Relaxed structures: La2RhPt3Si4

In La2RhPt3Si4, one La atom in 6 was replaced by Ca, Sc or Sr. All runs used one cell of 30 atoms, in which the atoms and the lattice relaxed.

La2RhPt3Si4 (C222), relaxed in PBEsol:
{"group": "C222", "cell": {"a": 5.932, "b": 5.989, "c": 9.938}, "sites": [["La", "4k", 0.25, 0.25, 0.7442], ["Pt", "2b", 0, 0.5, 0], ["Pt", "4k", 0.25, 0.25, 0.3775], ["Rh", "2a", 0, 0, 0], ["Si", "2c", 0, 0.5, 0.5], ["Si", "2d", 0, 0, 0.5], ["Si", "4k", 0.25, 0.25, 0.1295]]}

La2RhPt3Si4 (C222), relaxed in r2SCAN:
{"group": "C222", "cell": {"a": 5.969, "b": 6.047, "c": 9.999}, "sites": [["La", "4k", 0.25, 0.25, 0.744], ["Pt", "2b", 0, 0.5, 0], ["Pt", "4k", 0.25, 0.25, 0.3782], ["Rh", "2a", 0, 0, 0], ["Si", "2c", 0, 0.5, 0.5], ["Si", "2d", 0, 0, 0.5], ["Si", "4k", 0.25, 0.25, 0.1281]]}

La2RhPt3Si4 (C222), relaxed in HSE06:
{"group": "C222", "cell": {"a": 5.946, "b": 5.954, "c": 10.06}, "sites": [["La", "4k", 0.25, 0.25, 0.2568], ["Pt", "2b", 0, 0.5, 0], ["Pt", "4k", 0.25, 0.25, 0.6217], ["Rh", "2a", 0, 0, 0], ["Si", "2c", 0, 0.5, 0.5], ["Si", "2d", 0, 0, 0.5], ["Si", "4k", 0.25, 0.25, 0.8692]]}

Ca substituting for La in La2RhPt3Si4 (C222), 1 in 6, relaxed in PBEsol:
30
Lattice="4.2198 4.2209 0 -8.3663 4.1476 0 0 0 9.9593" pbc="T T T"
Rh -0.002 0.008 0.014
Pt -2.075 2.086 0.014
Pt 2.1 2.11 0.014
Rh -4.171 4.172 0.003
Rh 0.026 4.188 0.014
Pt -2.061 6.282 0.002
Si -6.266 4.157 1.3
Si -2.076 4.187 1.3
Si 2.122 4.209 1.295
Ca 0.012 2.098 2.521
La -4.167 6.28 2.547
La 0.045 6.285 2.547
Pt -6.28 4.169 3.747
Pt -2.062 4.175 3.747
Pt 2.122 4.209 3.742
Si -0.001 0.026 4.972
Si -2.058 2.086 4.969
Si 2.082 2.111 4.969
Si -4.171 4.172 4.969
Si 0.025 4.17 4.972
Si -2.061 6.282 4.969
Pt 0.012 2.098 6.245
Pt -4.166 6.276 6.195
Pt 0.044 6.289 6.195
La -6.263 4.152 7.407
La -2.079 4.192 7.407
La 2.122 4.209 7.404
Si -4.181 2.072 8.678
Si 0.012 2.098 8.68
Si -4.161 6.272 8.678

Ca substituting for La in La2RhPt3Si4 (C222), 1 in 6, relaxed in r2SCAN:
30
Lattice="4.2655 4.2655 0 -8.4193 4.1538 0 0 0 10.0128" pbc="T T T"
Rh -0.001 0.008 0.017
Pt -2.085 2.096 0.016
Pt 2.122 2.132 0.016
Rh -4.191 4.191 0.003
Rh 0.039 4.22 0.017
Pt -2.058 6.324 0.002
Si -6.306 4.173 1.295
Si -2.076 4.21 1.295
Si 2.151 4.247 1.29
Ca 0.019 2.114 2.531
La -4.183 6.316 2.565
La 0.066 6.331 2.565
Pt -6.318 4.184 3.772
Pt -2.064 4.198 3.772
Pt 2.151 4.247 3.771
Si 0 0.035 4.994
Si -2.059 2.097 4.993
Si 2.096 2.132 4.993
Si -4.191 4.191 4.993
Si 0.037 4.193 4.994
Si -2.058 6.324 4.993
Pt -4.181 6.313 6.214
Pt 0.065 6.335 6.214
Pt 0.019 2.114 6.281
La -6.298 4.164 7.443
La -2.084 4.218 7.443
La 2.151 4.247 7.443
Si 0.019 2.114 8.743
Si -4.175 6.308 8.741
Si 0.059 6.339 8.741

Ca substituting for La in La2RhPt3Si4 (C222), 1 in 6, relaxed in HSE06:
30
Lattice="4.1912 4.1918 0 -8.3768 4.1861 0 0 0 10.072" pbc="T T T"
Rh -0.002 0.007 0.017
Pt -2.085 2.093 0.014
Pt 2.087 2.097 0.014
Rh -4.187 4.188 0.003
Rh 0.003 4.183 0.017
Pt -2.092 6.284 0.001
Si -6.276 4.183 1.327
Si -2.099 4.193 1.327
Si 2.097 4.191 1.32
Ca 0.001 2.095 2.551
La -4.197 6.293 2.589
La 0.013 6.275 2.589
Pt -6.294 4.197 3.798
Pt -2.081 4.179 3.798
Pt 2.097 4.191 3.789
Si -0.001 0.031 5.027
Si -2.062 2.094 5.024
Si 2.064 2.096 5.024
Si -4.187 4.188 5.026
Si 0.003 4.159 5.027
Si -2.092 6.284 5.027
Pt 0.001 2.095 6.316
Pt -4.194 6.29 6.254
Pt 0.01 6.278 6.254
La -6.277 4.18 7.478
La -2.098 4.196 7.478
La 2.097 4.191 7.475
Si -4.187 2.095 8.765
Si 0.001 2.095 8.77
Si -4.188 6.281 8.765

Sc substituting for La in La2RhPt3Si4 (C222), 1 in 6, relaxed in PBEsol:
30
Lattice="4.1871 4.1906 0 -8.3395 4.156 0 0 0 9.9487" pbc="T T T"
Rh -0.007 0.025 0.032
Pt -2.052 2.08 0.034
Pt 2.063 2.099 0.034
Rh -4.164 4.168 0.009
Rh 0.019 4.154 0.032
Pt -2.07 6.263 0.006
Si -6.279 4.182 1.312
Si -2.049 4.153 1.312
Si 2.099 4.185 1.319
La -4.168 2.079 2.528
La -4.16 6.256 2.528
Sc 0.006 2.09 2.571
Pt -2.04 4.141 3.733
Pt -6.288 4.194 3.733
Pt 2.099 4.185 3.714
Si -2.043 2.07 4.95
Si 2.055 2.109 4.95
Si -4.164 4.168 4.945
Si -2.07 6.263 4.947
Si -0.015 0.036 4.954
Si 0.026 4.143 4.954
Pt 0.006 2.09 6.223
Pt -4.171 6.265 6.178
Pt 0.03 6.26 6.178
La -6.245 4.152 7.403
La -2.083 4.184 7.403
La 2.099 4.185 7.414
Si 0.006 2.09 8.65
Si -4.174 6.271 8.67
Si 0.033 6.255 8.67

Sc substituting for La in La2RhPt3Si4 (C222), 1 in 6, relaxed in r2SCAN:
30
Lattice="4.2293 4.2332 0 -8.3909 4.1655 0 0 0 10.0024" pbc="T T T"
Rh -0.007 0.025 0.034
Pt -2.06 2.09 0.038
Pt 2.083 2.121 0.038
Rh -4.184 4.188 0.01
Rh 0.03 4.186 0.034
Pt -2.07 6.305 0.007
Si -6.322 4.203 1.311
Si -2.046 4.173 1.311
Si 2.126 4.222 1.317
La -4.194 2.085 2.545
La -4.174 6.291 2.545
Sc 0.011 2.105 2.584
Pt 2.126 4.222 3.736
Pt -6.328 4.214 3.756
Pt -2.04 4.162 3.756
Si -0.016 0.045 4.978
Si -2.044 2.079 4.973
Si 2.066 2.132 4.973
Si -4.184 4.188 4.97
Si 0.039 4.165 4.978
Si -2.07 6.305 4.971
Pt -4.188 6.304 6.197
Pt 0.049 6.305 6.197
Pt 0.011 2.105 6.259
La -6.28 4.165 7.439
La -2.088 4.211 7.439
La 2.126 4.222 7.453
Si 0.011 2.105 8.712
Si -4.19 6.308 8.734
Si 0.051 6.301 8.734

Sc substituting for La in La2RhPt3Si4 (C222), 1 in 6, relaxed in HSE06:
30
Lattice="4.1706 4.173 0 -8.3403 4.172 0 0 0 10.0536" pbc="T T T"
Rh -0.008 0.023 0.035
Pt -2.058 2.082 0.036
Pt 2.059 2.091 0.036
Rh 0.009 4.149 0.035
Rh -4.17 4.172 0.009
Pt -2.085 6.259 0.007
Si -6.282 4.192 1.336
Si -2.058 4.152 1.336
Si 2.085 4.173 1.345
La -4.17 2.089 2.567
Sc 0 2.086 2.593
La -4.17 6.255 2.567
Pt -2.043 4.134 3.778
Pt -6.297 4.211 3.778
Pt 2.085 4.173 3.75
Si -0.018 0.043 5.006
Si -2.039 2.068 5.002
Si 2.04 2.104 5.002
Si 0.019 4.129 5.006
Si -4.17 4.172 4.996
Si -2.085 6.259 4.997
Pt 0.015 6.249 6.228
Pt -4.184 6.269 6.228
Pt 0 2.086 6.294
La -6.248 4.162 7.471
La -2.092 4.183 7.471
La 2.085 4.173 7.485
Si 0 2.086 8.737
Si -4.18 6.267 8.755
Si 0.011 6.251 8.755

Sr substituting for La in La2RhPt3Si4 (C222), 1 in 6, relaxed in PBEsol:
30
Lattice="4.2396 4.2393 0 -8.3964 4.1565 0 0 0 9.9568" pbc="T T T"
Pt -2.065 6.304 -0.001
Si -6.276 4.16 1.289
Si -2.093 4.209 1.289
Si 2.134 4.226 1.278
Sr 0.014 2.106 2.525
La -4.178 6.299 2.552
La 0.049 6.308 2.552
Pt -6.286 4.165 3.756
Pt -2.083 4.204 3.756
Pt 2.134 4.226 3.76
Si 0.005 0.01 4.979
Si -2.082 2.098 4.978
Si 2.109 2.114 4.978
Si -4.184 4.184 4.98
Si 0.022 4.202 4.979
Si -2.065 6.304 4.981
Pt 0.014 2.106 6.229
Pt -4.173 6.292 6.201
Pt 0.044 6.316 6.201
La -6.287 4.166 7.405
La -2.082 4.202 7.405
La 2.134 4.226 7.398
Si -4.202 2.082 8.673
Si 0.014 2.106 8.679
Si -4.166 6.286 8.673
Pt -2.094 2.094 9.953
Rh -4.184 4.184 9.955
Rh 0.026 4.215 9.955
Pt -6.275 6.275 9.953
Rh -4.155 8.393 9.955

Sr substituting for La in La2RhPt3Si4 (C222), 1 in 6, relaxed in r2SCAN:
30
Lattice="4.2816 4.2813 0 -8.4513 4.1692 0 0 0 10.0181" pbc="T T T"
Rh 0.035 4.247 -0.001
Pt -2.066 6.347 -0.001
Rh -4.167 8.447 -0.001
Si -6.315 4.177 1.284
Si -2.099 4.236 1.284
Si 2.159 4.263 1.27
Sr 0.019 2.122 2.537
La -4.198 6.34 2.572
La 0.066 6.354 2.572
Pt -6.323 4.182 3.787
Pt -2.09 4.232 3.787
Pt 2.159 4.263 3.795
Si 0.007 0.014 5.008
Si -2.089 2.111 5.007
Si 2.126 2.133 5.007
Si -4.207 4.207 5.01
Si 0.03 4.23 5.008
Si -2.066 6.347 5.01
Pt -4.191 6.331 6.229
Pt 0.059 6.363 6.229
Pt 0.019 2.122 6.265
La -6.325 4.183 7.447
La -2.089 4.23 7.447
La 2.159 4.263 7.442
Si -4.229 2.087 8.741
Si 0.019 2.122 8.747
Si -4.185 6.326 8.741
Pt -2.105 2.106 10.015
Rh -4.207 4.207 10.017
Pt -6.309 6.308 10.015

Sr substituting for La in La2RhPt3Si4 (C222), 1 in 6, relaxed in HSE06:
30
Lattice="4.2051 4.2043 0 -8.4101 4.2044 0 0 0 10.0796" pbc="T T T"
Rh -4.205 4.204 0
Rh -0.002 4.209 0
Rh -4.203 8.404 0
Si -6.29 4.192 1.319
Si -2.121 4.216 1.319
Si 2.103 4.204 1.303
Sr 0 2.102 2.561
La -4.215 6.317 2.597
La 0.01 6.296 2.597
Pt -6.303 4.198 3.812
Pt -2.108 4.211 3.812
Pt 2.103 4.204 3.816
Si 0.007 0.012 5.039
Si -2.091 2.109 5.038
Si 2.091 2.095 5.038
Si -4.205 4.204 5.043
Si -0.007 4.193 5.039
Si -2.103 6.307 5.044
Pt 0 2.102 6.301
Pt -4.207 6.308 6.268
Pt 0.001 6.305 6.268
La -6.305 4.201 7.484
La -2.105 4.208 7.484
La 2.103 4.204 7.474
Si -4.21 2.11 8.766
Si 0 2.102 8.775
Si -4.201 6.299 8.766
Pt -2.105 2.102 10.076
Pt -6.305 6.306 10.076
Pt -2.103 6.307 10.078
